NbWAl6 (Cmmm)

The starting structure is that of NbAl3 (I4/mmm), with 1/2 of the Nb replaced by W in one ordered arrangement.

How was it computed?
We optimised the atoms and lattice with plane-wave PBEsol, keeping the symmetry. For comparison we relaxed it with the machine-learned potential PET-OMat-S and r2SCAN.

Computing times, on virtual CPUs of a shared Intel Xeon (Granite Rapids) server
Method | k-points | One run
PBEsol | 8×8×7 | 38 s on 1 CPU
r2SCAN | 8×8×7 | 29 s on 1 CPU
PET-OMat-S | n/a | under 1 s on 1 CPU
One run is the wall time to compute the 8-atom cell from scratch, at fixed geometry with those k-points, plus any analysis of its bands, orbitals and charges, which differs between methods.

The resistivity is only the part that phonons cause in a perfect, ordered crystal, by the Boltzmann equation with harmonic phonons and no thermal expansion. In tests, half of 39 compounds measured 1.2 to 2 times PBEsol's, in part from their defects. A third measured more, carbides often several times as much, and a few somewhat less. Spin-orbit coupling is left out, and can matter with W: in tests with Ta, W, Re, Ir and Pt, leaving it out put the resistivity 4 to 36% low. The mean over directions is the inverse of the mean conductivity, and is near a polycrystal's value.

Where are the atoms?
The crystal is orthorhombic (Cmmm). Its primitive cell in POSCAR format:
NbWAl6
1.0
2.6893 -4.2062 0
2.6893 4.2062 0
0 0 5.3828
Al Nb W
6 1 1
Direct
0.5 0.5 0
0 0.5 0.2506
0.5 0 0.2506
0 0 0.5
0.5 0 0.7494
0 0.5 0.7494
0 0 0
0.5 0.5 0.5

What is known of its stability?
At 0 K, PBEsol finds no imaginary vibration in a supercell of 64 atoms.

What does the calculation predict?
Property | PBEsol | PET-OMat-S | r2SCAN
Formation energy (eV/atom) | −0.265 | −0.278 | −0.309
Volume per atom (Å³) | 15.22 | 15.57 | 15.28
Resistivity from phonons at 300 K (mean over directions), in μΩ cm | 68.4 | n/a | 47.7
Bulk modulus (GPa) | 144 | 132 | 148

It has no band gap in PBEsol, and the states at the Fermi level are mainly W d, Al p and Nb d.